Relaxed structures: CuGeO3

Sheets with different numbers of (001) layers were taken from layered CuGeO3, stacked as in the bulk. Each sheet stands free in vacuum, and its atoms and in-plane lattice relaxed.

CuGeO3 (Pmma), spin-polarized, not the ground state, relaxed in rVV10 (our DFT code):
{"group": "Pmma", "cell": {"a": 8.329, "b": 2.998, "c": 4.944}, "sites": [["Cu", "2a", 0, 0, 0], ["Ge", "2f", 0.25, 0.5, 0.4307], ["O", "2e", 0.25, 0, 0.6374], ["O", "4j", 0.0743, 0.5, 0.2248]]}

A sheet of CuGeO3 (Pmma), 1 layer, spin-polarized, not the ground state, relaxed in rVV10 (our DFT code):
10
Lattice="7.6497 0 0 0 2.9732 0 0 0 19.302" pbc="T T F"
O 1.912 0 6.423
Ge 1.912 1.487 7.42
O 0.445 1.487 8.455
O 3.379 1.487 8.455
Cu 0 0 9.651
Cu 3.825 0 9.651
O 4.27 1.487 10.846
O 7.204 1.487 10.846
Ge 5.737 1.487 11.882
O 5.737 0 12.879

A sheet of CuGeO3 (Pmma), 2 layers, spin-polarized, not the ground state, relaxed in rVV10 (our DFT code):
20
Lattice="8.2921 0 0 0 2.9864 0 0 0 24.2459" pbc="T T F"
O 2.073 0 6.508
Ge 2.073 1.493 7.498
O 0.594 1.493 8.511
O 3.552 1.493 8.511
Cu 0.019 0 9.635
Cu 4.127 0 9.635
O 4.759 1.493 10.748
O 7.679 1.493 10.748
O 2.073 0 11.448
Ge 6.219 1.493 11.77
Ge 2.073 1.493 12.476
O 6.219 0 12.798
O 0.613 1.493 13.498
O 3.533 1.493 13.498
Cu 4.165 0 14.611
Cu 8.273 0 14.611
O 4.74 1.493 15.735
O 7.698 1.493 15.735
Ge 6.219 1.493 16.748
O 6.219 0 17.738

A sheet of CuGeO3 (Pmma), 2 layers, spin-polarized, not the ground state, relaxed in r2SCAN+D3(BJ) (GPAW):
20
Lattice="8.0139 0 0 0 2.938 0 0 0 24.2459" pbc="T T F"
O 2.003 0 6.515
Ge 2.003 1.469 7.493
O 0.56 1.469 8.51
O 3.447 1.469 8.51
Cu 0.021 0 9.645
Cu 3.986 0 9.645
O 4.587 1.469 10.768
O 7.434 1.469 10.768
O 2.003 0 11.438
Ge 6.01 1.469 11.796
Ge 2.003 1.469 12.45
O 6.01 0 12.808
O 0.58 1.469 13.478
O 3.427 1.469 13.478
Cu 4.028 0 14.601
Cu 7.992 0 14.601
O 4.567 1.469 15.735
O 7.454 1.469 15.735
Ge 6.01 1.469 16.753
O 6.01 0 17.731
